Relaxed structures: InGa2Al3Sb6

One point defect at a time was put into InGa2Al3Sb6: In-on-Ga antisite (site 2 of 2); H interstitial. The perfect cell has 36 atoms. Its lattice was held, and the atoms relaxed.

InGa2Al3Sb6 (Cm), relaxed in r2SCAN:
{"group": "Cm", "cell": {"a": 14.58, "b": 4.402, "c": 12.454, "beta": 115.2}, "sites": [["Al", "2a", 0.1654, 0.5, 0.3334], ["Al", "2a", 0.3338, 0, 0.6627], ["Al", "2a", 0.4994, 0.5, 0.0041], ["Ga", "2a", 0.3347, 0, 0.1721], ["Ga", "2a", 0.4983, 0.5, 0.4947], ["In", "2a", 0.1675, 0.5, 0.8327], ["Sb", "2a", 0.1654, 0, 0.4573], ["Sb", "2a", 0.1681, 0, 0.9712], ["Sb", "2a", 0.3323, 0.5, 0.292], ["Sb", "2a", 0.3423, 0.5, 0.7894], ["Sb", "2a", 0.495, 0, 0.6136], ["Sb", "2a", 0.4977, 0, 0.1269]]}

InGa2Al3Sb6 (Cm), relaxed in PBEsol:
{"group": "Cm", "cell": {"a": 14.521, "b": 4.387, "c": 12.4, "beta": 115.19}, "sites": [["Al", "2a", 0.1655, 0.5, 0.3334], ["Al", "2a", 0.3336, 0, 0.6627], ["Al", "2a", 0.4994, 0.5, 0.0041], ["Ga", "2a", 0.3348, 0, 0.1722], ["Ga", "2a", 0.4983, 0.5, 0.4949], ["In", "2a", 0.1674, 0.5, 0.8326], ["Sb", "2a", 0.1653, 0, 0.4572], ["Sb", "2a", 0.1683, 0, 0.971], ["Sb", "2a", 0.3324, 0.5, 0.292], ["Sb", "2a", 0.3422, 0.5, 0.7894], ["Sb", "2a", 0.4951, 0, 0.6137], ["Sb", "2a", 0.4977, 0, 0.1269]]}

A neutral In-on-Ga antisite (site 2 of 2) in InGa2Al3Sb6 (Cm), 36-atom cell, relaxed in r2SCAN:
36
Lattice="7.2898 -6.6025 -0.0014 -7.2898 -6.6025 0.0014 5.3001 0 -11.2701" pbc="T T T"
Sb 2.67 -8.817 -10.939
Sb 2.67 -4.388 -10.939
Sb 10.057 -6.603 -10.832
In 9.244 -8.812 -9.362
In 1.997 -6.603 -9.377
In 9.244 -4.393 -9.362
Sb 6.47 -8.803 -8.896
Sb -0.771 -6.603 -8.885
Sb 6.47 -4.402 -8.896
Al -1.348 -8.8 -7.468
Al 5.94 -6.603 -7.469
Al -1.348 -4.405 -7.468
Sb 3.329 -11.011 -6.921
Sb 3.344 -6.603 -6.911
Sb 3.329 -2.194 -6.921
Ga 2.66 -8.813 -5.601
Ga -4.657 -6.603 -5.581
Ga 2.66 -4.392 -5.601
Sb 0.035 -8.794 -5.163
Sb 7.296 -6.603 -5.156
Sb 0.035 -4.411 -5.163
Al -0.62 -10.987 -3.771
Al -0.671 -6.603 -3.774
Al -0.62 -2.218 -3.771
Sb 4.029 -8.903 -3.35
Sb 4.029 -4.302 -3.35
Sb -3.316 -6.603 -3.303
In 3.314 -6.603 -1.933
Ga -3.974 -4.426 -1.942
Ga 3.316 -2.176 -1.943
Sb 0.703 -11.003 -1.431
Sb 0.565 -6.603 -1.403
Sb 0.703 -2.202 -1.431
Al -0.005 -8.823 -0.033
Al -7.219 -6.603 -0.027
Al -0.005 -4.382 -0.033

A neutral In-on-Ga antisite (site 2 of 2) in InGa2Al3Sb6 (Cm), 36-atom cell, relaxed in PBEsol:
36
Lattice="7.2605 -6.581 0 -7.2605 -6.581 0 5.2766 0 -11.2209" pbc="T T T"
Sb 2.655 -8.788 -10.89
Sb 2.655 -4.374 -10.89
Sb 10.012 -6.581 -10.783
In 9.205 -8.783 -9.319
In 1.99 -6.581 -9.337
In 9.205 -4.379 -9.319
Sb 6.443 -8.775 -8.856
Sb 6.443 -4.388 -8.856
Sb -0.767 -6.581 -8.848
Al -1.342 -8.771 -7.435
Al 5.918 -6.581 -7.436
Al -1.342 -4.391 -7.435
Sb 3.313 -10.976 -6.891
Sb 3.329 -6.581 -6.881
Sb 3.313 -2.186 -6.891
Ga 2.649 -8.784 -5.578
Ga -4.64 -6.581 -5.56
Ga 2.649 -4.378 -5.578
Sb 0.035 -8.765 -5.141
Sb 7.266 -6.581 -5.131
Sb 0.035 -4.397 -5.141
Al -0.619 -10.952 -3.755
Al -0.67 -6.581 -3.76
Al -0.619 -2.211 -3.755
Sb 4.01 -8.873 -3.334
Sb -3.304 -6.581 -3.29
Sb 4.01 -4.289 -3.334
In 3.3 -6.581 -1.925
Ga -3.958 -4.412 -1.934
Ga 3.302 -2.169 -1.934
Sb 0.701 -10.968 -1.425
Sb 0.563 -6.581 -1.397
Sb 0.701 -2.194 -1.425
Al -0.003 -8.795 -0.033
Al -7.189 -6.581 -0.029
Al -0.003 -4.367 -0.033

A neutral H interstitial in InGa2Al3Sb6 (Cm), 36-atom cell, relaxed in r2SCAN:
37
Lattice="7.2898 -6.6025 -0.0014 -7.2898 -6.6025 0.0014 5.3001 0 -11.2701" pbc="T T T"
Al 5.303 -8.719 -11.261
Al 5.303 -0.084 -11.261
Sb 2.691 -8.792 -10.932
Sb 9.981 -6.614 -10.933
Sb 2.802 -4.402 -10.899
In 2.015 -11.004 -9.371
In 1.989 -6.601 -9.376
In 1.989 -2.203 -9.376
Sb 6.504 -8.807 -8.884
Sb -0.785 -6.599 -8.883
Sb 6.537 -4.402 -8.886
Al -1.323 -8.806 -7.466
Al 5.967 -6.599 -7.467
Al -1.33 -4.402 -7.469
Sb 3.38 -11.004 -6.924
Sb 3.361 -6.599 -6.921
Sb 3.361 -2.204 -6.921
Ga 2.704 -8.812 -5.603
Ga -4.585 -6.594 -5.601
Ga 2.659 -4.402 -5.599
Sb 0.075 -8.812 -5.168
Sb 7.365 -6.594 -5.17
Sb 0.036 -4.402 -5.167
Al -0.573 -6.62 -3.785
Al 6.589 -4.402 -3.836
Al -0.573 -2.183 -3.785
Sb 4.091 -8.743 -3.345
Sb -3.199 -6.663 -3.344
Sb 3.977 -4.402 -3.313
Ga -3.533 -4.402 -2.029
Ga -3.923 -8.804 -1.943
Ga 3.367 -6.602 -1.944
H 2.082 -11.004 -1.753
Sb 0.749 -6.601 -1.445
Sb 0.749 -2.203 -1.445
Sb 0.27 -11.004 -1.344
Al 0.114 -4.402 -0.035

A neutral H interstitial in InGa2Al3Sb6 (Cm), 36-atom cell, relaxed in PBEsol:
37
Lattice="7.2605 -6.581 0 -7.2605 -6.581 0 5.2766 0 -11.2209" pbc="T T T"
Al 5.283 -8.682 -11.208
Al 5.283 -0.093 -11.208
Sb 2.678 -8.769 -10.885
Sb 9.938 -6.587 -10.885
Sb 2.788 -4.387 -10.841
In 2.004 -10.968 -9.328
In 1.983 -6.585 -9.334
In 1.983 -2.189 -9.334
Sb 6.481 -8.777 -8.842
Sb -0.779 -6.579 -8.842
Sb 6.509 -4.387 -8.846
Al -1.319 -8.779 -7.433
Al 5.942 -6.577 -7.433
Al -1.325 -4.387 -7.436
Sb 3.363 -10.968 -6.896
Sb 3.346 -6.578 -6.891
Sb 3.346 -2.197 -6.891
Ga 2.691 -8.784 -5.584
Ga -4.57 -6.572 -5.584
Ga 2.647 -4.387 -5.578
Sb 0.074 -8.78 -5.146
Sb 7.334 -6.575 -5.146
Sb 0.035 -4.387 -5.144
Al -0.576 -6.596 -3.768
Al 6.557 -4.387 -3.828
Al -0.576 -2.179 -3.768
Sb 4.067 -8.711 -3.333
Sb -3.194 -6.645 -3.333
Sb 3.957 -4.387 -3.299
Ga -3.494 -4.387 -2.022
Ga -3.908 -8.778 -1.936
Ga 3.352 -6.578 -1.936
H 2.064 -10.968 -1.746
Sb 0.746 -6.576 -1.441
Sb 0.746 -2.199 -1.441
Sb 0.269 -10.968 -1.338
Al 0.114 -4.387 -0.036
